Relaxed structures: Sc3SbIn2F14

Hydrostatic pressure was applied to Sc3SbIn2F14. The atoms and the lattice relaxed at each pressure.

Sc3SbIn2F14 (Imm2), at 5 GPa, relaxed in r2SCAN (VASP):
{"group": "Imm2", "cell": {"a": 6.586, "b": 8.176, "c": 10.64}, "sites": [["F", "2a", 0, 0, 0.997], ["F", "2b", 0, 0.5, 0.0118], ["F", "4c", 0.1767, 0, 0.3558], ["F", "4c", 0.1898, 0.5, 0.3584], ["F", "4c", 0.1911, 0, 0.6478], ["F", "4c", 0.1993, 0.5, 0.6353], ["F", "4d", 0, 0.2398, 0.7906], ["F", "4d", 0, 0.2494, 0.2014], ["In", "4d", 0, 0.2473, 0.5025], ["Sb", "2b", 0, 0.5, 0.8109], ["Sc", "2a", 0, 0, 0.188], ["Sc", "2a", 0, 0, 0.8079], ["Sc", "2b", 0, 0.5, 0.201]]}

Sc3SbIn2F14 (Imm2), at 5 GPa, relaxed in PBEsol (GPAW):
{"group": "Imm2", "cell": {"a": 6.569, "b": 8.132, "c": 10.575}, "sites": [["F", "2a", 0, 0, 0.9971], ["F", "2b", 0, 0.5, 0.0135], ["F", "4c", 0.1757, 0, 0.3565], ["F", "4c", 0.1901, 0.5, 0.359], ["F", "4c", 0.1912, 0, 0.6478], ["F", "4c", 0.1998, 0.5, 0.6352], ["F", "4d", 0, 0.2392, 0.7871], ["F", "4d", 0, 0.2492, 0.2022], ["In", "4d", 0, 0.2458, 0.5026], ["Sb", "2b", 0, 0.5, 0.8102], ["Sc", "2a", 0, 0, 0.1885], ["Sc", "2a", 0, 0, 0.8077], ["Sc", "2b", 0, 0.5, 0.2022]]}

Sc3SbIn2F14 (Imm2), at 10 GPa, relaxed in r2SCAN (VASP):
{"group": "Imm2", "cell": {"a": 6.495, "b": 8.058, "c": 10.443}, "sites": [["F", "2a", 0, 0, 0.9979], ["F", "2b", 0, 0.5, 0.013], ["F", "4c", 0.1764, 0, 0.3597], ["F", "4c", 0.1907, 0.5, 0.3615], ["F", "4c", 0.1913, 0, 0.6456], ["F", "4c", 0.1981, 0.5, 0.6344], ["F", "4d", 0, 0.24, 0.7806], ["F", "4d", 0, 0.2493, 0.2035], ["In", "4d", 0, 0.2461, 0.5037], ["Sb", "2b", 0, 0.5, 0.8109], ["Sc", "2a", 0, 0, 0.1899], ["Sc", "2a", 0, 0, 0.8078], ["Sc", "2b", 0, 0.5, 0.2029]]}

Sc3SbIn2F14 (Imm2), at 10 GPa, relaxed in PBEsol (GPAW):
{"group": "Imm2", "cell": {"a": 6.475, "b": 8.016, "c": 10.377}, "sites": [["F", "2a", 0, 0, 0.9978], ["F", "2b", 0, 0.5, 0.0141], ["F", "4c", 0.1756, 0, 0.3603], ["F", "4c", 0.1909, 0.5, 0.3621], ["F", "4c", 0.1916, 0, 0.6457], ["F", "4c", 0.199, 0.5, 0.6337], ["F", "4d", 0, 0.2393, 0.7787], ["F", "4d", 0, 0.2492, 0.2042], ["In", "4d", 0, 0.2457, 0.5035], ["Sb", "2b", 0, 0.5, 0.8103], ["Sc", "2a", 0, 0, 0.1903], ["Sc", "2a", 0, 0, 0.8076], ["Sc", "2b", 0, 0.5, 0.2038]]}

Sc3SbIn2F14 (Imm2), at 15 GPa, relaxed in r2SCAN (VASP):
{"group": "Imm2", "cell": {"a": 6.415, "b": 7.96, "c": 10.291}, "sites": [["F", "2a", 0, 0, 0.9985], ["F", "2b", 0, 0.5, 0.0136], ["F", "4c", 0.1762, 0, 0.3627], ["F", "4c", 0.1912, 0.5, 0.3639], ["F", "4c", 0.1913, 0, 0.6438], ["F", "4c", 0.1973, 0.5, 0.6333], ["F", "4d", 0, 0.2401, 0.7744], ["F", "4d", 0, 0.2492, 0.2048], ["In", "4d", 0, 0.2462, 0.504], ["Sb", "2b", 0, 0.5, 0.8111], ["Sc", "2a", 0, 0, 0.1913], ["Sc", "2a", 0, 0, 0.8076], ["Sc", "2b", 0, 0.5, 0.2041]]}

Sc3SbIn2F14 (Imm2), at 15 GPa, relaxed in PBEsol (GPAW):
{"group": "Imm2", "cell": {"a": 6.393, "b": 7.918, "c": 10.225}, "sites": [["F", "2a", 0, 0, 0.9984], ["F", "2b", 0, 0.5, 0.0144], ["F", "4c", 0.1755, 0, 0.3633], ["F", "4c", 0.1913, 0.5, 0.3644], ["F", "4c", 0.1917, 0, 0.6438], ["F", "4c", 0.1984, 0.5, 0.6322], ["F", "4d", 0, 0.2394, 0.7733], ["F", "4d", 0, 0.2491, 0.2059], ["In", "4d", 0, 0.2461, 0.5035], ["Sb", "2b", 0, 0.5, 0.8105], ["Sc", "2a", 0, 0, 0.1915], ["Sc", "2a", 0, 0, 0.8074], ["Sc", "2b", 0, 0.5, 0.205]]}

Sc3SbIn2F14 (Imm2), at 20 GPa, relaxed in r2SCAN (VASP):
{"group": "Imm2", "cell": {"a": 6.342, "b": 7.875, "c": 10.168}, "sites": [["F", "2a", 0, 0, 0.999], ["F", "2b", 0, 0.5, 0.0141], ["F", "4c", 0.176, 0, 0.3651], ["F", "4c", 0.1913, 0, 0.6425], ["F", "4c", 0.1914, 0.5, 0.3659], ["F", "4c", 0.1966, 0.5, 0.6322], ["F", "4d", 0, 0.2403, 0.7698], ["F", "4d", 0, 0.2492, 0.2057], ["In", "4d", 0, 0.2465, 0.504], ["Sb", "2b", 0, 0.5, 0.8115], ["Sc", "2a", 0, 0, 0.1923], ["Sc", "2a", 0, 0, 0.8075], ["Sc", "2b", 0, 0.5, 0.2052]]}

Sc3SbIn2F14 (Imm2), at 20 GPa, relaxed in PBEsol (GPAW):
{"group": "Imm2", "cell": {"a": 6.319, "b": 7.833, "c": 10.102}, "sites": [["F", "2a", 0, 0, 0.9988], ["F", "2b", 0, 0.5, 0.0148], ["F", "4c", 0.1754, 0, 0.3657], ["F", "4c", 0.1915, 0.5, 0.3665], ["F", "4c", 0.1917, 0, 0.6425], ["F", "4c", 0.1977, 0.5, 0.631], ["F", "4d", 0, 0.2396, 0.7688], ["F", "4d", 0, 0.2491, 0.2067], ["In", "4d", 0, 0.2465, 0.5035], ["Sb", "2b", 0, 0.5, 0.8109], ["Sc", "2a", 0, 0, 0.1925], ["Sc", "2a", 0, 0, 0.8074], ["Sc", "2b", 0, 0.5, 0.206]]}
